Relaxed structures: Ag3TlZrS4

Biaxial strain was applied to Ag3TlZrS4 in the (001) plane. Positive strain is tensile. Indices refer to the conventional cell of the ordered crystal (P-43m). The atoms and the rest of the lattice relaxed, so that the only stress is the imposed one.

Ag3TlZrS4 (P-43m), -1% biaxial strain in the (001) plane, relaxed in HSE06 (VASP):
{"group": "P-42m", "cell": {"a": 6.248, "c": 6.363}, "sites": [["Ag", "1d", 0.5, 0.5, 0], ["Ag", "2f", 0, 0.5, 0.5], ["S", "4n", 0.2789, 0.2789, 0.2799], ["Tl", "1a", 0, 0, 0], ["Zr", "1b", 0.5, 0.5, 0.5]]}

Ag3TlZrS4 (P-43m), -1% biaxial strain in the (001) plane, relaxed in PBEsol (VASP):
{"group": "P-42m", "cell": {"a": 6.1, "c": 6.215}, "sites": [["Ag", "1d", 0.5, 0.5, 0], ["Ag", "2f", 0, 0.5, 0.5], ["S", "4n", 0.2741, 0.2741, 0.275], ["Tl", "1a", 0, 0, 0], ["Zr", "1b", 0.5, 0.5, 0.5]]}

Ag3TlZrS4 (P-43m), -1% biaxial strain in the (001) plane, relaxed in r2SCAN (VASP):
{"group": "P-42m", "cell": {"a": 6.205, "c": 6.324}, "sites": [["Ag", "1d", 0.5, 0.5, 0], ["Ag", "2f", 0, 0.5, 0.5], ["S", "4n", 0.2767, 0.2767, 0.2777], ["Tl", "1a", 0, 0, 0], ["Zr", "1b", 0.5, 0.5, 0.5]]}

Ag3TlZrS4 (P-43m), -0.5% biaxial strain in the (001) plane, relaxed in HSE06 (VASP):
{"group": "P-42m", "cell": {"a": 6.28, "c": 6.337}, "sites": [["Ag", "1d", 0.5, 0.5, 0], ["Ag", "2f", 0, 0.5, 0.5], ["S", "4n", 0.2795, 0.2795, 0.28], ["Tl", "1a", 0, 0, 0], ["Zr", "1b", 0.5, 0.5, 0.5]]}

Ag3TlZrS4 (P-43m), -0.5% biaxial strain in the (001) plane, relaxed in PBEsol (VASP):
{"group": "P-42m", "cell": {"a": 6.13, "c": 6.187}, "sites": [["Ag", "1d", 0.5, 0.5, 0], ["Ag", "2f", 0, 0.5, 0.5], ["S", "4n", 0.2745, 0.2745, 0.275], ["Tl", "1a", 0, 0, 0], ["Zr", "1b", 0.5, 0.5, 0.5]]}

Ag3TlZrS4 (P-43m), -0.5% biaxial strain in the (001) plane, relaxed in r2SCAN (VASP):
{"group": "P-42m", "cell": {"a": 6.236, "c": 6.295}, "sites": [["Ag", "1d", 0.5, 0.5, 0], ["Ag", "2f", 0, 0.5, 0.5], ["S", "4n", 0.2772, 0.2772, 0.2777], ["Tl", "1a", 0, 0, 0], ["Zr", "1b", 0.5, 0.5, 0.5]]}

Ag3TlZrS4 (P-43m), +0.5% biaxial strain in the (001) plane, relaxed in HSE06 (VASP):
{"group": "P-42m", "cell": {"a": 6.343, "c": 6.288}, "sites": [["Ag", "1d", 0.5, 0.5, 0], ["Ag", "2f", 0, 0.5, 0.5], ["S", "4n", 0.2805, 0.2805, 0.28], ["Tl", "1a", 0, 0, 0], ["Zr", "1b", 0.5, 0.5, 0.5]]}

Ag3TlZrS4 (P-43m), +0.5% biaxial strain in the (001) plane, relaxed in PBEsol (VASP):
{"group": "P-42m", "cell": {"a": 6.192, "c": 6.136}, "sites": [["Ag", "1d", 0.5, 0.5, 0], ["Ag", "2f", 0, 0.5, 0.5], ["S", "4n", 0.2755, 0.2755, 0.275], ["Tl", "1a", 0, 0, 0], ["Zr", "1b", 0.5, 0.5, 0.5]]}

Ag3TlZrS4 (P-43m), +0.5% biaxial strain in the (001) plane, relaxed in r2SCAN (VASP):
{"group": "P-42m", "cell": {"a": 6.299, "c": 6.242}, "sites": [["Ag", "1d", 0.5, 0.5, 0], ["Ag", "2f", 0, 0.5, 0.5], ["S", "4n", 0.2782, 0.2782, 0.2777], ["Tl", "1a", 0, 0, 0], ["Zr", "1b", 0.5, 0.5, 0.5]]}

Ag3TlZrS4 (P-43m), +1% biaxial strain in the (001) plane, relaxed in HSE06 (VASP):
{"group": "P-42m", "cell": {"a": 6.375, "c": 6.266}, "sites": [["Ag", "1d", 0.5, 0.5, 0], ["Ag", "2f", 0, 0.5, 0.5], ["S", "4n", 0.281, 0.281, 0.2801], ["Tl", "1a", 0, 0, 0], ["Zr", "1b", 0.5, 0.5, 0.5]]}

Ag3TlZrS4 (P-43m), +1% biaxial strain in the (001) plane, relaxed in PBEsol (VASP):
{"group": "P-42m", "cell": {"a": 6.223, "c": 6.111}, "sites": [["Ag", "1d", 0.5, 0.5, 0], ["Ag", "2f", 0, 0.5, 0.5], ["S", "4n", 0.276, 0.276, 0.2751], ["Tl", "1a", 0, 0, 0], ["Zr", "1b", 0.5, 0.5, 0.5]]}

Ag3TlZrS4 (P-43m), +1% biaxial strain in the (001) plane, relaxed in r2SCAN (VASP):
{"group": "P-42m", "cell": {"a": 6.33, "c": 6.217}, "sites": [["Ag", "1d", 0.5, 0.5, 0], ["Ag", "2f", 0, 0.5, 0.5], ["S", "4n", 0.2787, 0.2787, 0.2778], ["Tl", "1a", 0, 0, 0], ["Zr", "1b", 0.5, 0.5, 0.5]]}

Ag3TlZrS4 (P-43m), +1% biaxial strain in the (001) plane, other dimensions held, relaxed in HSE06 (VASP):
{"group": "P-42m", "cell": {"a": 6.375, "c": 6.312}, "sites": [["Ag", "1d", 0.5, 0.5, 0], ["Ag", "2f", 0, 0.5, 0.5], ["S", "4n", 0.2813, 0.2813, 0.2808], ["Tl", "1a", 0, 0, 0], ["Zr", "1b", 0.5, 0.5, 0.5]]}

Ag3TlZrS4 (P-43m), +1% biaxial strain in the (001) plane, other dimensions held, relaxed in PBEsol (VASP):
{"group": "P-42m", "cell": {"a": 6.223, "c": 6.161}, "sites": [["Ag", "1d", 0.5, 0.5, 0], ["Ag", "2f", 0, 0.5, 0.5], ["S", "4n", 0.2763, 0.2763, 0.2758], ["Tl", "1a", 0, 0, 0], ["Zr", "1b", 0.5, 0.5, 0.5]]}

Ag3TlZrS4 (P-43m), +1% biaxial strain in the (001) plane, other dimensions held, relaxed in r2SCAN (VASP):
{"group": "P-42m", "cell": {"a": 6.33, "c": 6.267}, "sites": [["Ag", "1d", 0.5, 0.5, 0], ["Ag", "2f", 0, 0.5, 0.5], ["S", "4n", 0.279, 0.279, 0.2785], ["Tl", "1a", 0, 0, 0], ["Zr", "1b", 0.5, 0.5, 0.5]]}
